Relaxed structures: RuFe

In RuFe, every Fe atom was replaced by Mn, Co, Ni or Os. Each began in the structure of RuFe, and the atoms and the lattice relaxed within its symmetry.

RuMn (Cmmm), spin-polarized, not the ground state, unstable to distortion according to a learned potential, relaxed in PBE (VASP):
{"group": "Cmmm", "cell": {"a": 2.894, "b": 4.44, "c": 4.215}, "sites": [["Mn", "2c", 0, 0.5, 0.5], ["Ru", "2a", 0, 0, 0]]}

RuNi (Cmmm), spin-polarized, unstable to distortion according to a learned potential, relaxed in PBE (VASP):
{"group": "Cmmm", "cell": {"a": 2.716, "b": 4.335, "c": 4.333}, "sites": [["Ni", "2c", 0, 0.5, 0.5], ["Ru", "2a", 0, 0, 0]]}

RuOs (Cmmm), spin-polarized, unstable to distortion according to a learned potential, relaxed in PBE (VASP):
{"group": "Cmmm", "cell": {"a": 2.736, "b": 4.612, "c": 4.629}, "sites": [["Os", "2c", 0, 0.5, 0.5], ["Ru", "2a", 0, 0, 0]]}

RuOs (Cmmm), held on the lattice of RuFe, spin-polarized, relaxed in PBE (VASP):
{"group": "Cmmm", "cell": {"a": 2.855, "b": 4.376, "c": 4.232}, "sites": [["Os", "2c", 0, 0.5, 0.5], ["Ru", "2a", 0, 0, 0]]}
